ZrScTi2Ni8In4 (I4/mmm)

ZrScTi2Ni8In4 was built from ScTiNi4Al2 (P4/mmm) by replacing 50% of the Sc by Zr in an ordered pattern, then replacing Al by In.

Method
Structure relaxed by r2SCAN in the program VASP. Relaxed separately: the machine-learned potential PET-OMat-S.

Computing times, on virtual CPUs of a shared Intel Xeon server
Method | k-points | One run
r2SCAN (VASP) | 6×6×6 | not given
r2SCAN (GPAW) | 6×6×6 | 27 min on 8 CPUs
mBEEF (VASP) | 6×6×6 | not given
PET-OMat-S | n/a | under 1 s on 1 CPU
One run is the wall time to compute the 16-atom cell from scratch, at fixed geometry with those k-points, plus any analysis of its bands, orbitals and charges, which differs between methods.

The properties listed below are for a state with no moment on Ni. The density of states is a broadened average over interpolated bands, and can be 20% or more from the value at the Fermi level itself.

Structure
The crystal is tetragonal (I4/mmm). Its primitive cell in POSCAR format:
ZrScTi2Ni8In4
1.0
-4.3506 4.3506 0
-4.3506 -4.3506 0
4.3506 0 6.1933
In Zr Sc Ti Ni
4 1 1 2 8
Direct
0.255 0.255 0.5099
0.745 0.745 0.4901
0 0.5 0
0.5 0 0
0 0 0
0.5 0.5 0
0.25 0.75 0.5
0.75 0.25 0.5
0.378 0.8887 0.2666
0.8887 0.378 0.2666
0.622 0.1113 0.7334
0.1113 0.622 0.7334
0.8887 0.8887 0.2666
0.378 0.378 0.2666
0.1113 0.1113 0.7334
0.622 0.622 0.7334

Properties
Property | Method and value
Formation energy (eV/atom) | r2SCAN gives −0.426, PET-OMat-S gives −0.390
Volume per atom (Å³) | r2SCAN gives 14.65, PET-OMat-S gives 14.96
Bulk modulus (GPa) | PET-OMat-S gives 136
Density of states within 0.4 eV of E_F (states/eV per atom) | r2SCAN gives 0.69

It has no band gap in r2SCAN.

Stability
At 0 K, PET-OMat-S finds no imaginary vibration in a supercell of 64 atoms.